Crystal record: Gd4CoPb8 (Pmm2)

The starting structure is that of Dy4CoSn8 (Pmm2), with Dy replaced by Gd, and Sn replaced by Pb.

Method
VASP relaxed the atoms and the lattice in PBE+U, with PBE PAW potentials (Co, Gd, Pb_d), a 520 eV cutoff, Gaussian smearing of 0.1 eV, U = 6 eV on Gd f and 6×6×2 k-points along the computed cell's own vectors. The spins are collinear and spin–orbit coupling is left out, so no moment has an orbital part. An atom's moment is the part within a sphere round it, so the atoms' moments needn't add up to the cell's.

Computing times, on virtual CPUs of a shared Intel Xeon server
Method | k-points | Work | Runs | Total CPU time
PBE+U (VASP) | 6×6×2 | 1 cell of 13 atoms, relaxed | 7 | 130 h
A total includes any relaxation, mostly from another method's geometry, and further runs for band edges, spin states, other properties or references, whose cells and meshes can differ.

The PBE+U formation energy is against the pure elements, each relaxed by the same method, and has no fitted corrections. In a test on known compounds, such values lay typically 0.05 eV per atom from measured enthalpies, and over 0.18 in one case of ten. It doesn't show whether the crystal is stable against other compounds.

Structure
The crystal is orthorhombic, Pmm2 (No. 25), with a = 4.618 Å, b = 4.622 Å, c = 17.094 Å. These and the sites are of the conventional cell, and the computed one has 13 atoms.

Element | Site | Position | Spin moment in PBE+U (μB)
Co | 1a | 0, 0, 0.3055 | 0.00
Gd | 1a | 0, 0, 0.0962 | 6.92
Gd | 1b | 0, 1/2, 0.5990 | 6.95
Gd | 1d | 1/2, 1/2, 0.3949 | 6.96
Gd | 1c | 1/2, 0, 0.9040 | 6.94
Pb | 1a | 0, 0, 0.4528 | −0.02
Pb | 1b | 0, 1/2, 0.9298 | −0.02
Pb | 1d | 1/2, 1/2, 0.0618 | −0.03
Pb | 1c | 1/2, 0, 0.5789 | −0.02
Pb | 1b | 0, 1/2, 0.2363 | −0.01
Pb | 1a | 0, 0, 0.7490 | 0.00
Pb | 1c | 1/2, 0, 0.2366 | −0.01
Pb | 1d | 1/2, 1/2, 0.7552 | 0.00

Results
Property | Method and value
Net spin moment of the 13-atom cell | PBE+U gives 28.95 μB
Formation energy | PBE+U gives −0.274 eV/atom
Volume | PBE+U gives 28.07 Å³ per atom

In PBE+U the state given has parallel spins, and no gap or one of under 0.1 eV. Its spins started with sizes of 2.5 μB on Co and 7 μB on Gd. The crystal was first relaxed from a start with the spin of Gd opposed to those of the 3d metals, and one other pattern of signs was then tried at that geometry. That ended with much the same moments as the first. An order that wasn't tried may lie lower. The relaxation kept the symmetry of the atoms and their starting spins. Any distortions of under 0.02 Å were then averaged out.